Orthorhombic Ba3CaIr2Ag2N2 from first principles

This crystal was derived from Ba2IrAgN (P4/mmm) by replacing 25% of the Ba by Ca in an ordered pattern.

r2SCAN: meta-GGA DFT (our DFT code), gave the structure
HSE06: hybrid DFT (our DFT code), relaxed for itself
PBEsol: plane-wave DFT (our DFT code), relaxed for itself

Computing times, on virtual CPUs of a shared AMD EPYC server
Method | k-points | One run
r2SCAN (our DFT code) | 6×6×6 | 2.1 min on 1 CPU
PBEsol (our DFT code) | 6×6×6 | 77 s on 1 CPU
LAK (VASP) | 6×6×6 | not given
HSE06 (our DFT code) | 6×6×6 | 1.8 min on 8 CPUs
One run is the wall time to compute the 10-atom cell from scratch, at fixed geometry with those k-points, plus any analysis of its bands, orbitals and charges, which differs between methods.

HSE06 tends to make a metal's bands too wide and its moments too large, so a GGA is often nearer to measurement. The density of states is a broadened average over interpolated bands, and can be 20% or more from the value at the Fermi level itself.

The crystal is orthorhombic, Fmmm (No. 69), with a = 7.539 Å, b = 11.074 Å, c = 11.479 Å. Its sites are N 8h (0, 0.2397, 0); Ag 8d (1/4, 0, 1/4); Ca 4a (0, 0, 0); Ba 4b (0, 0, 1/2), 8c (0, 1/4, 1/4); Ir 8e (1/4, 1/4, 0).

Formation energy (eV/atom): r2SCAN gives −0.539, HSE06 gives −0.450, PBEsol gives −0.483
Volume per atom (Å³): r2SCAN gives 23.96, HSE06 gives 24.06, PBEsol gives 23.07
Bulk modulus (GPa): PBEsol gives 71
Density of states within 0.4 eV of E_F (states/eV per atom): r2SCAN gives 0.37, HSE06 gives 0.34, PBEsol gives 0.37
Shear modulus (GPa): PBEsol gives 35
Debye temperature from elasticity (K): PBEsol gives 247

It has no band gap in r2SCAN. It has none in HSE06 either. The machine-learned potential MACE-MPA-0 disagrees on the bulk modulus, giving 45 GPa. r2SCAN-L in the program VASP has no result, as it failed a test of convergence.

At 0 K, r2SCAN finds a vibration that is very soft or unstable. Its r2SCAN energy of mixing from Ba2IrAgN and Ca2IrAgN in the P4/mmm structure is +45 meV/atom.